Relaxed structures: Pt9Sn2Sb

In Pt9Sn2Sb, one Pt atom in 18 (site 2 of 4) was replaced by Al, Fe or Ir. All runs used one cell of 24 atoms, in which the atoms and the lattice relaxed.

Pt9Sn2Sb (P4/mmm), relaxed in PBEsol:
{"group": "P4/mmm", "cell": {"a": 4.019, "c": 12.019}, "sites": [["Pt", "1a", 0, 0, 0], ["Pt", "2e", 0, 0.5, 0.5], ["Pt", "2g", 0, 0, 0.3329], ["Pt", "4i", 0, 0.5, 0.1673], ["Sb", "1c", 0.5, 0.5, 0], ["Sn", "2h", 0.5, 0.5, 0.3353]]}

Pt9Sn2Sb (P4/mmm), relaxed in HSE06:
{"group": "P4/mmm", "cell": {"a": 4.025, "c": 12.043}, "sites": [["Pt", "1a", 0, 0, 0], ["Pt", "2e", 0, 0.5, 0.5], ["Pt", "2g", 0, 0, 0.3326], ["Pt", "4i", 0, 0.5, 0.1666], ["Sb", "1c", 0.5, 0.5, 0], ["Sn", "2h", 0.5, 0.5, 0.3355]]}

Al substituting for Pt (site 2 of 4) in Pt9Sn2Sb (P4/mmm), 1 in 18, relaxed in PBEsol:
{"group": "Fmmm", "cell": {"a": 7.782, "b": 8.036, "c": 25.069}, "sites": [["Al", "4b", 0, 0, 0.5], ["Pt", "4a", 0, 0, 0], ["Pt", "8c", 0, 0.25, 0.25], ["Pt", "8e", 0.25, 0.25, 0], ["Pt", "8i", 0, 0, 0.1721], ["Pt", "8i", 0, 0, 0.3263], ["Pt", "16j", 0.25, 0.25, 0.1591], ["Pt", "16m", 0, 0.1978, 0.4206], ["Sb", "8d", 0.25, 0, 0.25], ["Sn", "16n", 0.2145, 0, 0.085]]}

Al substituting for Pt (site 2 of 4) in Pt9Sn2Sb (P4/mmm), 1 in 18, relaxed in r2SCAN:
{"group": "Fmmm", "cell": {"a": 7.809, "b": 8.083, "c": 25.264}, "sites": [["Al", "4b", 0, 0, 0.5], ["Pt", "4a", 0, 0, 0], ["Pt", "8c", 0, 0.25, 0.25], ["Pt", "8e", 0.25, 0.25, 0], ["Pt", "8i", 0, 0, 0.1723], ["Pt", "8i", 0, 0, 0.3255], ["Pt", "16j", 0.25, 0.25, 0.1577], ["Pt", "16m", 0, 0.1945, 0.4213], ["Sb", "8d", 0.25, 0, 0.25], ["Sn", "16n", 0.2132, 0, 0.085]]}

Fe substituting for Pt (site 2 of 4) in Pt9Sn2Sb (P4/mmm), 1 in 18, spin-polarized, relaxed in PBEsol:
{"group": "Fmmm", "cell": {"a": 8.004, "b": 8.032, "c": 23.979}, "sites": [["Fe", "4b", 0, 0, 0.5], ["Pt", "4a", 0, 0, 0], ["Pt", "8c", 0, 0.25, 0.25], ["Pt", "8e", 0.25, 0.25, 0], ["Pt", "8i", 0, 0, 0.1636], ["Pt", "8i", 0, 0, 0.3316], ["Pt", "16j", 0.25, 0.25, 0.1653], ["Pt", "16m", 0, 0.2383, 0.418], ["Sb", "8d", 0.25, 0, 0.25], ["Sn", "16n", 0.2494, 0, 0.0812]]}

Fe substituting for Pt (site 2 of 4) in Pt9Sn2Sb (P4/mmm), 1 in 18, spin-polarized, relaxed in r2SCAN (doubtful):
{"group": "Fmmm", "cell": {"a": 8.032, "b": 8.076, "c": 24.204}, "sites": [["Fe", "4b", 0, 0, 0.5], ["Pt", "4a", 0, 0, 0], ["Pt", "8c", 0, 0.25, 0.25], ["Pt", "8e", 0.25, 0.25, 0], ["Pt", "8i", 0, 0, 0.1641], ["Pt", "8i", 0, 0, 0.33], ["Pt", "16j", 0.25, 0.25, 0.1644], ["Pt", "16m", 0, 0.2314, 0.4182], ["Sb", "8d", 0.25, 0, 0.25], ["Sn", "16n", 0.2439, 0, 0.0821]]}

Ir substituting for Pt (site 2 of 4) in Pt9Sn2Sb (P4/mmm), 1 in 18, relaxed in PBEsol:
{"group": "Fmmm", "cell": {"a": 8.016, "b": 8.062, "c": 23.953}, "sites": [["Ir", "4b", 0, 0, 0.5], ["Pt", "4a", 0, 0, 0], ["Pt", "8c", 0, 0.25, 0.25], ["Pt", "8e", 0.25, 0.25, 0], ["Pt", "8i", 0, 0, 0.1653], ["Pt", "8i", 0, 0, 0.3328], ["Pt", "16j", 0.25, 0.25, 0.1664], ["Pt", "16m", 0, 0.2499, 0.4167], ["Sb", "8d", 0.25, 0, 0.25], ["Sn", "16n", 0.2464, 0, 0.4186]]}

Ir substituting for Pt (site 2 of 4) in Pt9Sn2Sb (P4/mmm), 1 in 18, relaxed in r2SCAN:
{"group": "Fmmm", "cell": {"a": 8.051, "b": 8.097, "c": 24.087}, "sites": [["Ir", "4b", 0, 0, 0.5], ["Pt", "4a", 0, 0, 0], ["Pt", "8c", 0, 0.25, 0.25], ["Pt", "8e", 0.25, 0.25, 0], ["Pt", "8i", 0, 0, 0.1649], ["Pt", "8i", 0, 0, 0.3326], ["Pt", "16j", 0.25, 0.25, 0.1664], ["Pt", "16m", 0, 0.2491, 0.4167], ["Sb", "8d", 0.25, 0, 0.25], ["Sn", "16n", 0.2462, 0, 0.4187]]}

Ir substituting for Pt (site 2 of 4) in Pt9Sn2Sb (P4/mmm), 1 in 18, relaxed in HSE06:
{"group": "Fmmm", "cell": {"a": 8.023, "b": 8.069, "c": 24.025}, "sites": [["Ir", "4b", 0, 0, 0.5], ["Pt", "4a", 0, 0, 0], ["Pt", "8c", 0, 0.25, 0.25], ["Pt", "8e", 0.25, 0.25, 0], ["Pt", "8i", 0, 0, 0.1652], ["Pt", "8i", 0, 0, 0.3321], ["Pt", "16j", 0.25, 0.25, 0.1668], ["Pt", "16m", 0, 0.2488, 0.4165], ["Sb", "8d", 0.25, 0, 0.25], ["Sn", "16n", 0.246, 0, 0.4188]]}
